Relaxed structures: ZrVN2

Biaxial strain was applied to ZrVN2 in the (0001) plane. Positive strain is tensile. Indices refer to the conventional cell of the ordered crystal (P-3m1). The atoms and the rest of the lattice relaxed, so that the only stress is the imposed one.

ZrVN2 (P-3m1), -1.5% biaxial strain in the (0001) plane, relaxed in PBEsol:
{"group": "P-3m1", "cell": {"a": 2.892, "c": 5.564}, "sites": [["N", "2d", "1/3", "2/3", 0.7815], ["V", "1a", 0, 0, 0], ["Zr", "1b", 0, 0, 0.5]]}

ZrVN2 (P-3m1), -3% biaxial strain in the (0001) plane, relaxed in PBEsol:
{"group": "P-3m1", "cell": {"a": 2.848, "c": 5.619}, "sites": [["N", "2d", "1/3", "2/3", 0.7827], ["V", "1a", 0, 0, 0], ["Zr", "1b", 0, 0, 0.5]]}

ZrVN2 (P-3m1), -4.5% biaxial strain in the (0001) plane, relaxed in PBEsol:
{"group": "P-3m1", "cell": {"a": 2.804, "c": 5.671}, "sites": [["N", "2d", "1/3", "2/3", 0.7837], ["V", "1a", 0, 0, 0], ["Zr", "1b", 0, 0, 0.5]]}

ZrVN2 (P-3m1), -4.5% biaxial strain in the (0001) plane, other dimensions held, relaxed in PBEsol:
{"group": "P-3m1", "cell": {"a": 2.804, "c": 5.508}, "sites": [["N", "2d", "1/3", "2/3", 0.7825], ["V", "1a", 0, 0, 0], ["Zr", "1b", 0, 0, 0.5]]}
